Relaxed structures: Li2CaSiO4

In Li2CaSiO4, every Li atom was replaced by Na, K or Ag. Each began in the structure of Li2CaSiO4, and the atoms and the lattice relaxed within its symmetry.

Na2CaSiO4 (I-42m), unstable to distortion according to a learned potential, relaxed in PBEsol (VASP):
{"group": "I-42m", "cell": {"a": 5.801, "c": 5.987}, "sites": [["Ca", "2b", 0, 0, 0.5], ["Na", "4d", 0, 0.5, 0.25], ["O", "8i", 0.1617, 0.1617, 0.8348], ["Si", "2a", 0, 0, 0]]}

K2CaSiO4 (I-42m), unstable to distortion according to a learned potential, relaxed in PBEsol (VASP):
{"group": "I-42m", "cell": {"a": 6.621, "c": 5.892}, "sites": [["Ca", "2b", 0, 0, 0.5], ["K", "4d", 0, 0.5, 0.25], ["O", "8i", 0.1388, 0.1388, 0.8244], ["Si", "2a", 0, 0, 0]]}

Ag2CaSiO4 (I-42m), unstable to distortion according to a learned potential, relaxed in PBEsol (VASP):
{"group": "I-42m", "cell": {"a": 5.959, "c": 5.951}, "sites": [["Ag", "4d", 0, 0.5, 0.25], ["Ca", "2b", 0, 0, 0.5], ["O", "8i", 0.1559, 0.1559, 0.8309], ["Si", "2a", 0, 0, 0]]}
